Relaxed structures: InTiF5

Films of InTiF5 with (010) faces were cut to different thicknesses. Each has the bulk's composition, and bare surfaces. Indices refer to the conventional cell of the ordered crystal (Imm2). The in-plane lattice was held at the bulk's, and all atoms relaxed.

The (010) surface of InTiF5 (Imm2), 4.5 Å film, relaxed in PBEsol:
7
Lattice="3.9061 0 0 0 7.6163 0 0 0 16.659" pbc="T T F"
F 3.705 0 6.551
Ti 0.003 0 8.329
F 1.883 0 8.329
F 3.906 1.913 8.329
In 2.304 3.808 8.329
F 3.906 5.703 8.329
F 3.705 0 10.108

The (010) surface of InTiF5 (Imm2), 8.9 Å film, relaxed in PBEsol:
14
Lattice="3.9061 0 0 0 7.6163 0 0 0 21.1209" pbc="T T F"
F 3.888 0 6.844
In 1.936 3.808 8.308
Ti 3.89 0 8.613
F 1.936 0 8.664
F 3.889 1.86 8.682
F 3.889 5.756 8.682
F 3.888 0 10.508
F 1.935 3.808 10.613
F 1.936 1.948 12.439
F 1.936 5.668 12.439
Ti 1.937 3.808 12.508
F 3.889 3.808 12.457
In 3.89 0 12.812
F 1.935 3.808 14.277

The (010) surface of InTiF5 (Imm2), 13.4 Å film, relaxed in PBEsol:
21
Lattice="3.9061 0 0 0 7.6163 0 0 0 25.5827" pbc="T T F"
F 3.835 0 6.644
Ti 0.003 0 8.417
F 1.928 0 8.452
F 3.905 1.875 8.484
In 1.948 3.808 8.453
F 3.905 5.741 8.484
F 3.827 0 10.272
F 1.943 3.808 10.944
In 0.003 0 12.791
F 1.962 1.968 12.791
F 0 3.808 12.791
Ti 1.955 3.808 12.791
F 1.962 5.648 12.791
F 1.943 3.808 14.639
F 3.827 0 15.311
F 1.928 0 17.13
F 3.905 1.875 17.099
In 1.948 3.808 17.129
F 3.905 5.741 17.099
Ti 0.003 0 17.166
F 3.835 0 18.939
